Relaxed structures: In2Ga6P7As

One point defect at a time was put into In2Ga6P7As: Ga-on-P antisite (site 2 of 5); P vacancy (site 5 of 5); Ga vacancy (site 2 of 4). The perfect cell has 32 atoms. Its lattice was held, and the atoms relaxed.

In2Ga6P7As (Cm), relaxed in r2SCAN:
{"group": "Cm", "cell": {"a": 13.715, "b": 7.902, "c": 7.911, "beta": 125.17}, "sites": [["As", "2a", 0.13, 0, 0.8703], ["Ga", "2a", 0.0006, 0.5, 0.5001], ["Ga", "2a", 0.498, 0.5, 0.4939], ["Ga", "4b", 0.2498, 0.2503, 0.5001], ["Ga", "4b", 0.252, 0.2546, 0.0019], ["In", "2a", 0.0006, 0.5, 0.0008], ["In", "2a", 0.4985, 0.5, 0.0033], ["P", "2a", 0.13, 0.5, 0.8699], ["P", "2a", 0.1302, 0.5, 0.39], ["P", "2a", 0.1304, 0, 0.3908], ["P", "4b", 0.3641, 0.2497, 0.8638], ["P", "4b", 0.375, 0.2501, 0.3748]]}

In2Ga6P7As (Cm), relaxed in r2SCAN+D3(BJ):
{"group": "Cm", "cell": {"a": 13.653, "b": 7.865, "c": 7.875, "beta": 125.17}, "sites": [["As", "2a", 0.13, 0, 0.8702], ["Ga", "2a", 0.0006, 0.5, 0.5], ["Ga", "2a", 0.4979, 0.5, 0.4938], ["Ga", "4b", 0.2498, 0.2503, 0.4998], ["Ga", "4b", 0.252, 0.2545, 0.0022], ["In", "2a", 0.0009, 0.5, 0.001], ["In", "2a", 0.4983, 0.5, 0.0032], ["P", "2a", 0.1301, 0.5, 0.8697], ["P", "2a", 0.1303, 0.5, 0.3902], ["P", "2a", 0.1304, 0, 0.3908], ["P", "4b", 0.3639, 0.2495, 0.8636], ["P", "4b", 0.375, 0.25, 0.3749]]}

A neutral Ga-on-P antisite (site 2 of 5) in In2Ga6P7As (Cm), 32-atom cell, relaxed in r2SCAN:
32
Lattice="0 -7.9017 0 -6.8575 3.9509 -0.0079 2.271 3.9509 -12.9299" pbc="T T T"
Ga -1.17 1.952 -10.577
P -1.166 -1.977 -10.523
P -4.578 -0.017 -10.43
P -4.591 3.936 -10.417
Ga 0.029 -3.884 -9.698
Ga -3.452 5.906 -9.697
Ga 0.009 -0.046 -9.616
Ga -3.495 1.96 -9.626
P -3.536 -1.985 -7.352
As 0.09 -3.951 -7.287
P 0.095 -0.034 -7.263
P -3.584 1.953 -7.31
In -2.292 -0.01 -6.459
In -2.335 3.931 -6.455
Ga -5.72 2.001 -6.381
Ga -5.7 5.878 -6.45
P -2.286 -3.95 -3.952
P -5.715 -1.972 -4.05
P -5.718 1.98 -4.031
P -2.288 0.001 -3.949
Ga -1.138 -1.971 -3.254
Ga -4.571 0.015 -3.254
Ga -4.572 3.952 -3.286
Ga -1.149 1.975 -3.238
P -1.237 -5.921 -0.886
As -4.464 -3.919 -0.868
P -1.222 -1.972 -0.931
P -4.49 0.033 -0.895
Ga -3.382 -1.876 -0.051
In -6.851 0.008 -0.015
In -0.019 -0.002 -0.009
Ga -3.414 1.958 -0.022

A neutral Ga-on-P antisite (site 2 of 5) in In2Ga6P7As (Cm), 32-atom cell, relaxed in PBEsol:
32
Lattice="0 -7.8792 0 -6.8355 3.9396 -0.0072 2.265 3.9396 -12.8906" pbc="T T T"
P -1.161 -1.969 -10.49
Ga -1.164 1.947 -10.54
P -4.563 -0.015 -10.398
P -4.576 3.927 -10.385
Ga 0.022 -3.88 -9.677
Ga -3.438 5.89 -9.671
Ga 0.007 -0.045 -9.591
Ga -3.482 1.956 -9.602
As 0.093 -3.939 -7.268
P -3.523 -1.979 -7.329
P -3.571 1.947 -7.288
P 0.095 -0.035 -7.242
In -2.283 -0.01 -6.438
Ga -5.702 1.995 -6.357
In -2.326 3.92 -6.434
Ga -5.682 5.859 -6.427
P -5.696 -1.966 -4.036
P -5.699 1.973 -4.016
P -2.278 -3.938 -3.938
P -2.281 0.001 -3.935
Ga -4.56 3.94 -3.279
Ga -1.133 -1.966 -3.247
Ga -4.558 0.014 -3.245
Ga -1.143 1.969 -3.23
P -1.232 -5.904 -0.881
As -4.447 -3.906 -0.864
P -1.216 -1.968 -0.925
P -4.476 0.034 -0.89
Ga -3.372 -1.868 -0.049
In -6.828 0.007 -0.011
In -0.018 -0.002 -0.006
Ga -3.403 1.951 -0.015

A neutral Ga-on-P antisite (site 2 of 5) in In2Ga6P7As (Cm), 32-atom cell, relaxed in r2SCAN+D3(BJ):
32
Lattice="0 -7.8649 0 -6.8265 3.9325 -0.008 2.2604 3.9325 -12.872" pbc="T T T"
P -1.16 -1.967 -10.474
Ga -1.163 1.944 -10.529
P -4.559 -0.015 -10.38
P -4.57 3.921 -10.37
Ga 0.021 -3.874 -9.656
Ga -3.434 5.881 -9.656
Ga 0.007 -0.045 -9.576
Ga -3.478 1.953 -9.588
As 0.091 -3.932 -7.254
P -3.52 -1.973 -7.32
P -3.566 1.946 -7.279
P 0.096 -0.033 -7.232
In -2.279 -0.008 -6.43
Ga -5.694 1.991 -6.353
In -2.323 3.915 -6.424
Ga -5.674 5.851 -6.419
P -5.689 -1.963 -4.031
P -5.692 1.969 -4.013
P -2.276 -3.932 -3.931
P -2.278 0.001 -3.93
Ga -4.554 3.932 -3.274
Ga -1.133 -1.963 -3.242
Ga -4.552 0.013 -3.24
Ga -1.143 1.965 -3.224
P -1.232 -5.893 -0.882
As -4.444 -3.903 -0.866
P -1.218 -1.963 -0.926
P -4.469 0.032 -0.891
Ga -3.371 -1.872 -0.051
In -6.819 0.008 -0.014
In -0.019 -0.001 -0.005
Ga -3.399 1.948 -0.018

A neutral P vacancy (site 5 of 5) in In2Ga6P7As (Cm), 32-atom cell, relaxed in r2SCAN:
31
Lattice="0 -7.9017 0 -6.8575 3.9509 -0.0079 2.271 3.9509 -12.9299" pbc="T T T"
In 2.228 0 -12.881
Ga -1.165 2.016 -12.913
In 2.203 3.951 -12.904
Ga -1.165 5.886 -12.913
P -1.279 -2.009 -10.499
P -1.279 2.009 -10.499
P -4.653 0 -10.405
P -4.791 3.951 -10.318
Ga -0.077 3.951 -9.756
Ga -3.568 2.008 -9.666
Ga -3.568 5.894 -9.666
Ga -0.269 0 -9.594
As 0.007 -3.951 -7.307
P -3.464 -1.861 -7.324
P -3.464 1.861 -7.324
In -1.634 0 -6.848
Ga -5.584 -1.833 -6.372
Ga -5.584 1.833 -6.372
In -2.429 3.951 -6.447
P -2.165 0 -4.168
P -5.668 -1.959 -4.008
P -5.668 1.959 -4.008
P -2.254 -3.951 -3.945
Ga -4.525 -3.951 -3.265
Ga -1.132 -1.95 -3.256
Ga -4.44 0 -3.275
Ga -1.132 1.95 -3.256
P -1.268 -5.926 -0.89
P -1.268 -1.976 -0.89
As -4.506 -3.951 -0.828
P -4.496 0 -0.837

A neutral P vacancy (site 5 of 5) in In2Ga6P7As (Cm), 32-atom cell, relaxed in PBEsol:
31
Lattice="0 -7.8792 0 -6.8355 3.9396 -0.0072 2.265 3.9396 -12.8906" pbc="T T T"
Ga -1.16 2.01 -12.868
In 2.194 3.94 -12.862
Ga -1.16 5.869 -12.868
In 2.225 0 -12.841
P -1.273 -2.001 -10.461
P -1.273 2.001 -10.461
P -4.633 0 -10.371
P -4.77 3.94 -10.284
Ga -0.076 3.94 -9.729
Ga -0.258 0 -9.56
Ga -3.551 2.001 -9.632
Ga -3.551 5.879 -9.632
As -0.006 -3.94 -7.286
P -3.444 -1.835 -7.294
P -3.444 1.835 -7.294
In -1.596 0 -6.821
Ga -5.575 -1.84 -6.359
Ga -5.575 1.84 -6.359
In -2.439 3.94 -6.432
P -2.16 0 -4.169
P -5.653 -1.955 -3.995
P -5.653 1.955 -3.995
P -2.247 -3.94 -3.935
Ga -4.512 -3.94 -3.258
Ga -1.131 -1.943 -3.25
Ga -4.426 0 -3.273
Ga -1.131 1.943 -3.25
P -1.264 -5.908 -0.888
P -1.264 -1.971 -0.888
As -4.493 -3.94 -0.824
P -4.482 0 -0.836

A neutral P vacancy (site 5 of 5) in In2Ga6P7As (Cm), 32-atom cell, relaxed in r2SCAN+D3(BJ):
31
Lattice="0 -7.8649 0 -6.8265 3.9325 -0.008 2.2604 3.9325 -12.872" pbc="T T T"
Ga -1.16 2.006 -12.853
Ga -1.16 5.859 -12.853
In 2.221 0 -12.819
In 2.191 3.932 -12.845
P -1.276 -1.999 -10.45
P -4.633 0 -10.358
P -1.276 1.999 -10.45
P -4.776 3.932 -10.265
Ga -0.079 3.932 -9.712
Ga -3.553 1.998 -9.621
Ga -3.553 5.867 -9.621
Ga -0.273 0 -9.541
As 0.004 -3.932 -7.274
P -3.446 -1.843 -7.288
P -3.446 1.843 -7.288
In -1.605 0 -6.82
In -2.425 3.932 -6.421
Ga -5.565 -1.837 -6.348
Ga -5.565 1.837 -6.348
P -2.15 0 -4.157
P -5.642 -1.95 -3.991
P -5.642 1.95 -3.991
P -2.243 -3.932 -3.927
Ga -4.505 -3.932 -3.251
Ga -4.416 0 -3.267
Ga -1.125 -1.942 -3.243
Ga -1.125 1.942 -3.243
P -1.263 -5.897 -0.887
P -1.263 -1.968 -0.887
As -4.486 -3.932 -0.825
P -4.474 0 -0.838

A neutral Ga vacancy (site 2 of 4) in In2Ga6P7As (Cm), 32-atom cell, relaxed in r2SCAN:
31
Lattice="0 -7.9017 0 -6.8575 3.9509 -0.0079 2.271 3.9509 -12.9299" pbc="T T T"
In 2.241 0 -12.875
Ga -1.248 1.971 -12.899
Ga -1.248 5.93 -12.899
In 2.005 3.951 -12.663
P -1.261 -1.924 -10.533
P -1.261 1.924 -10.533
P -4.616 3.951 -10.368
P -4.813 0 -10.033
Ga -3.464 -1.96 -9.661
Ga -0.067 0 -9.726
Ga -3.464 1.96 -9.661
As 0.428 -3.951 -7.785
P -3.378 -2.009 -7.317
P 0.167 0 -7.334
P -3.378 2.009 -7.317
In -2.023 -3.951 -6.578
Ga -5.59 -1.995 -6.542
Ga -5.59 1.995 -6.542
In -2.183 0 -6.44
P -5.716 -1.951 -4.107
P -5.716 1.951 -4.107
P -2.228 -3.951 -3.992
P -2.271 0 -3.922
Ga -4.587 3.951 -3.343
Ga -1.133 -5.933 -3.205
Ga -1.133 -1.968 -3.205
Ga -4.566 0 -3.242
P -4.532 0 -0.853
P -1.32 -5.907 -0.834
As -4.693 -3.951 -0.85
P -1.32 -1.995 -0.834

A neutral Ga vacancy (site 2 of 4) in In2Ga6P7As (Cm), 32-atom cell, relaxed in PBEsol:
31
Lattice="0 -7.8792 0 -6.8355 3.9396 -0.0072 2.265 3.9396 -12.8906" pbc="T T T"
In 2.245 0 -12.828
Ga -1.229 1.974 -12.834
Ga -1.229 5.905 -12.834
In 2.011 3.94 -12.62
P -1.206 -1.972 -10.465
P -1.206 1.972 -10.465
P -4.593 3.94 -10.328
P -4.78 0 -10.02
Ga -0.068 0 -9.7
Ga -3.43 -1.953 -9.644
Ga -3.43 1.953 -9.644
As 0.373 -3.94 -7.862
P -3.388 -1.997 -7.298
P 0.16 0 -7.315
P -3.388 1.997 -7.298
In -2.046 -3.94 -6.539
Ga -5.609 -1.962 -6.538
Ga -5.609 1.962 -6.538
In -2.182 0 -6.422
P -5.704 -1.942 -4.1
P -5.704 1.942 -4.1
P -2.228 -3.94 -3.969
P -2.267 0 -3.91
Ga -4.58 3.94 -3.33
Ga -1.127 -5.918 -3.195
Ga -1.127 -1.961 -3.195
Ga -4.556 0 -3.23
P -1.307 -5.89 -0.828
As -4.667 -3.94 -0.826
P -1.307 -1.99 -0.828
P -4.508 0 -0.844

A neutral Ga vacancy (site 2 of 4) in In2Ga6P7As (Cm), 32-atom cell, relaxed in r2SCAN+D3(BJ):
31
Lattice="0 -7.8649 0 -6.8265 3.9325 -0.008 2.2604 3.9325 -12.872" pbc="T T T"
In 2.231 0 -12.816
Ga -1.246 1.962 -12.837
Ga -1.246 5.902 -12.837
In 1.986 3.932 -12.595
P -1.245 -1.934 -10.478
P -1.245 1.934 -10.478
P -4.598 3.932 -10.32
P -4.799 0 -9.976
Ga -0.072 0 -9.687
Ga -3.444 -1.952 -9.62
Ga -3.444 1.952 -9.62
As 0.431 -3.932 -7.777
P -3.36 -2.002 -7.284
P 0.166 0 -7.305
P -3.36 2.002 -7.284
In -2.005 -3.932 -6.547
Ga -5.566 -1.985 -6.518
Ga -5.566 1.985 -6.518
In -2.172 0 -6.41
P -5.692 -1.94 -4.093
P -5.692 1.94 -4.093
P -2.217 -3.932 -3.972
P -2.262 0 -3.903
Ga -4.569 3.932 -3.33
Ga -1.126 -5.907 -3.19
Ga -1.126 -1.958 -3.19
Ga -4.547 0 -3.229
P -4.512 0 -0.851
P -1.318 -5.879 -0.83
As -4.68 -3.932 -0.841
P -1.318 -1.986 -0.83
